Relaxed structures: La5Ga4Al

Films of La5Ga4Al were cut with (110) or (101) faces. Each has the bulk's composition, and bare surfaces. Indices refer to the conventional cell of the ordered crystal (P4/mmm). On the cubic axes of the simpler crystal in which Al and Ga aren't told apart, (110) is of the type {110} and (101) is of the type {510}. The in-plane lattice was held at the bulk's, and all atoms relaxed.

La5Ga4Al (P4/mmm), relaxed in PBEsol:
{"group": "P4/mmm", "cell": {"a": 3.714, "c": 18.663}, "sites": [["Al", "1d", 0.5, 0.5, 0.5], ["Ga", "2h", 0.5, 0.5, 0.0996], ["Ga", "2h", 0.5, 0.5, 0.2988], ["La", "1a", 0, 0, 0], ["La", "2g", 0, 0, 0.199], ["La", "2g", 0, 0, 0.3975]]}

The (110) surface of La5Ga4Al (P4/mmm), 10.5 Å film, relaxed in r2SCAN:
40
Lattice="19.0027 0 0 0 5.33 0 0 0 20.878" pbc="T T F"
La 7.563 2.665 6.177
La 11.439 2.665 6.177
La 0 2.665 6.327
La 3.798 2.665 6.308
La 15.205 2.665 6.308
Ga 1.911 0 6.727
Ga 5.727 0 6.698
Al 9.501 0 6.721
Ga 13.276 0 6.698
Ga 17.091 0 6.727
Al 9.501 2.665 8.694
Ga 1.921 2.665 8.826
Ga 5.748 2.665 8.774
Ga 13.255 2.665 8.774
Ga 17.082 2.665 8.826
La 0 0 9.387
La 3.824 0 9.388
La 7.586 0 9.392
La 11.416 0 9.392
La 15.179 0 9.388
La 0 2.665 11.491
La 3.824 2.665 11.491
La 7.586 2.665 11.486
La 11.416 2.665 11.486
La 15.179 2.665 11.491
Ga 1.921 0 12.052
Ga 5.748 0 12.104
Ga 13.255 0 12.104
Ga 17.082 0 12.052
Al 9.501 0 12.184
Ga 1.911 2.665 14.152
Ga 5.727 2.665 14.18
Al 9.501 2.665 14.157
Ga 13.276 2.665 14.18
Ga 17.091 2.665 14.152
La 0 0 14.551
La 3.798 0 14.57
La 15.205 0 14.57
La 7.563 0 14.701
La 11.439 0 14.701

The (110) surface of La5Ga4Al (P4/mmm), 10.5 Å film, relaxed in PBEsol:
40
Lattice="18.663 0 0 0 5.2518 0 0 0 20.878" pbc="T T F"
La 7.43 2.626 6.222
La 11.233 2.626 6.222
La 0 2.626 6.362
La 3.73 2.626 6.35
La 14.933 2.626 6.35
Ga 1.866 0 6.804
Ga 5.632 0 6.775
Al 9.331 0 6.785
Ga 13.031 0 6.775
Ga 16.797 0 6.804
Al 9.331 2.626 8.712
Ga 1.882 2.626 8.823
Ga 5.647 2.626 8.777
Ga 13.016 2.626 8.777
Ga 16.781 2.626 8.823
La 0 0 9.429
La 3.755 0 9.424
La 7.447 0 9.422
La 11.216 0 9.422
La 14.908 0 9.424
La 0 2.626 11.449
La 3.755 2.626 11.454
La 7.447 2.626 11.456
La 11.216 2.626 11.456
La 14.908 2.626 11.454
Ga 1.882 0 12.055
Ga 5.647 0 12.101
Ga 13.016 0 12.101
Ga 16.781 0 12.055
Al 9.331 0 12.166
Ga 1.866 2.626 14.074
Ga 5.632 2.626 14.103
Al 9.331 2.626 14.093
Ga 13.031 2.626 14.103
Ga 16.797 2.626 14.074
La 0 0 14.516
La 3.73 0 14.528
La 14.933 0 14.528
La 7.43 0 14.656
La 11.233 0 14.656

The (101) surface of La5Ga4Al (P4/mmm), 10.9 Å film, relaxed in r2SCAN:
30
Lattice="19.3728 0 0 0 3.7689 0 0 0 23.2016" pbc="T T F"
La 12.081 0 6.194
La 15.34 0 7.331
La 0 0 7.546
Ga 2.465 1.884 7.526
Ga 5.115 1.884 7.84
Al 10.281 1.884 7.792
La 7.639 0 8.541
Ga 12.982 1.884 8.499
Ga 17.248 1.884 9.016
La 3.372 0 9.862
Ga 0.712 1.884 10.049
La 10.907 0 10.401
Ga 5.918 1.884 10.38
La 14.856 0 10.517
La 17.897 0 11.601
Al 8.211 1.884 11.601
La 1.565 0 12.685
La 5.515 0 12.801
Ga 10.503 1.884 12.821
Ga 15.709 1.884 13.153
La 13.05 0 13.34
Ga 18.546 1.884 14.185
La 8.782 0 14.661
Ga 3.44 1.884 14.703
Al 6.14 1.884 15.41
Ga 11.306 1.884 15.362
La 16.422 0 15.656
Ga 13.956 1.884 15.676
La 1.081 0 15.871
La 4.341 0 17.008

The (101) surface of La5Ga4Al (P4/mmm), 10.9 Å film, relaxed in PBEsol:
30
Lattice="19.0289 0 0 0 3.7136 0 0 0 23.2016" pbc="T T F"
La 11.885 0 6.269
La 15.033 0 7.397
La 18.904 0 7.546
Ga 2.325 1.857 7.555
Ga 4.974 1.857 7.843
Al 10.054 1.857 7.846
La 7.476 0 8.588
Ga 12.741 1.857 8.569
Ga 16.882 1.857 9.096
La 3.274 0 9.86
Ga 0.659 1.857 10.011
La 10.721 0 10.406
Ga 5.769 1.857 10.393
La 14.552 0 10.583
La 17.579 0 11.601
Al 8.065 1.857 11.601
La 1.578 0 12.618
La 5.409 0 12.796
Ga 10.361 1.857 12.809
Ga 15.471 1.857 13.19
La 12.856 0 13.342
Ga 18.276 1.857 14.106
La 8.654 0 14.613
Ga 3.389 1.857 14.633
Al 6.075 1.857 15.355
Ga 11.156 1.857 15.359
Ga 13.805 1.857 15.647
La 16.254 0 15.656
La 1.097 0 15.804
La 4.244 0 16.933
